Relaxed structures: Zr2TiGeO8

In Zr2TiGeO8, one O atom in 16 (site 1 of 4) was replaced by N or P. All runs used one cell of 24 atoms, in which the atoms and the lattice relaxed.

Zr2TiGeO8 (Cmm2), relaxed in r2SCAN (VASP):
{"group": "Cmm2", "cell": {"a": 6.622, "b": 6.63, "c": 6.208}, "sites": [["Ge", "2a", 0, 0, 0.7442], ["O", "4d", 0.1863, 0, 0.9767], ["O", "4d", 0.1974, 0, 0.5198], ["O", "4e", 0, 0.2952, 0.7364], ["O", "4e", 0, 0.3114, 0.2646], ["Ti", "2b", 0, 0.5, 0.5101], ["Zr", "2a", 0, 0, 0.2565], ["Zr", "2b", 0, 0.5, 0.9944]]}

N substituting for O (site 1 of 4) in Zr2TiGeO8 (Cmm2), 1 in 16, spin-polarized, relaxed in r2SCAN (VASP):
24
Lattice="6.6111 0 0 0 -6.6478 -0.0028 -3.3056 3.3213 -6.2344" pbc="T T T"
Zr 3.306 0.041 -6.191
Zr 0 3.14 -6.223
O -2.064 -3.334 -6.081
O 2.064 -3.334 -6.081
O -1.231 0.089 -6.117
O 1.231 0.089 -6.117
Ge 3.306 -3.299 -4.648
N 0 -1.943 -4.632
O 3.306 -1.353 -4.62
Ge 0 -0.005 -4.643
O 3.306 1.376 -4.568
O 0 1.93 -4.543
O 1.989 -3.304 -3.258
O 4.622 -3.304 -3.258
Ti 0 -3.349 -3.15
O -1.314 0.011 -3.223
O 1.314 0.011 -3.223
Ti 3.306 0.008 -3.179
O 3.306 -1.298 -1.717
O 3.306 -5.429 -1.63
O 0 -4.581 -1.6
Zr 3.306 -3.385 -1.596
O 0 -2.061 -1.645
Zr 0 0.005 -1.607

N substituting for O (site 1 of 4) in Zr2TiGeO8 (Cmm2), 1 in 16, spin-polarized, relaxed in PBEsol (VASP):
24
Lattice="6.606 0 0 0 -6.6335 -0.0019 -3.303 3.315 -6.2126" pbc="T T T"
Zr 3.303 0.05 -6.179
Zr 0 3.131 -6.205
O -2.059 -3.325 -6.063
O 2.059 -3.325 -6.063
O -1.233 0.089 -6.1
O 1.233 0.089 -6.1
Ge 3.303 -3.287 -4.63
N 0 -1.953 -4.61
O 3.303 -1.339 -4.605
Ge 0 -0.019 -4.626
O 3.303 1.368 -4.548
O 0 1.93 -4.524
O 1.985 -3.294 -3.24
O 4.621 -3.294 -3.24
O -1.316 0.008 -3.205
O 1.316 0.008 -3.205
Ti 3.303 0.006 -3.17
Ti 0 -3.334 -3.147
O 3.303 -1.298 -1.715
O 3.303 -5.418 -1.62
O 0 -4.569 -1.59
Zr 3.303 -3.38 -1.587
O 0 -2.05 -1.642
Zr 0 0.013 -1.6

P substituting for O (site 1 of 4) in Zr2TiGeO8 (Cmm2), 1 in 16, spin-polarized, relaxed in r2SCAN (VASP):
24
Lattice="6.569 0 0 0 -6.7851 -0.0278 -3.2845 3.3667 -6.3236" pbc="T T T"
O -1.224 0.417 -6.307
O 1.224 0.417 -6.307
Zr 3.285 0.072 -6.239
O -2.046 3.242 -6.169
O 2.046 3.242 -6.169
P 0 -1.95 -4.901
O 3.285 -1.427 -4.782
Ge 3.285 -3.414 -4.729
Ge 0 0.229 -4.653
O 3.285 1.362 -4.611
O 0 2.013 -4.533
O 1.996 -3.466 -3.289
O 4.573 -3.466 -3.289
Ti 3.285 0.012 -3.203
O -1.307 0.091 -3.215
O 1.307 0.091 -3.215
Ti 0 -3.492 -3.064
O 3.285 -1.432 -1.941
O 3.285 -5.653 -1.672
O 0 -2.122 -1.708
Zr 3.285 -3.584 -1.619
Zr 0 -0.022 -1.587
O 0 -4.702 -1.506
Zr 3.285 -0.568 -0.115

P substituting for O (site 1 of 4) in Zr2TiGeO8 (Cmm2), 1 in 16, spin-polarized, relaxed in PBEsol (VASP):
24
Lattice="6.5453 0 0 0 -6.7561 -0.0378 -3.2726 3.343 -6.3047" pbc="T T T"
O -1.223 0.446 -6.312
O 1.223 0.446 -6.312
Zr 3.273 0.081 -6.228
O -2.031 3.224 -6.152
O 2.031 3.224 -6.152
P 0 -1.961 -4.924
O 3.273 -1.424 -4.784
Ge 3.273 -3.397 -4.715
Ge 0 0.219 -4.622
O 3.273 1.344 -4.595
O 0 2.006 -4.514
O 1.986 -3.459 -3.273
O 4.56 -3.459 -3.273
Ti 3.273 -0.005 -3.193
O -1.304 0.076 -3.195
O 1.304 0.076 -3.195
Ti 0 -3.471 -3.055
O 3.273 -1.454 -1.961
O 3.273 -5.653 -1.674
O 0 -2.104 -1.719
Zr 3.273 -3.595 -1.605
Zr 0 -0.014 -1.573
O 0 -4.676 -1.502
Zr 3.273 -0.606 -0.133
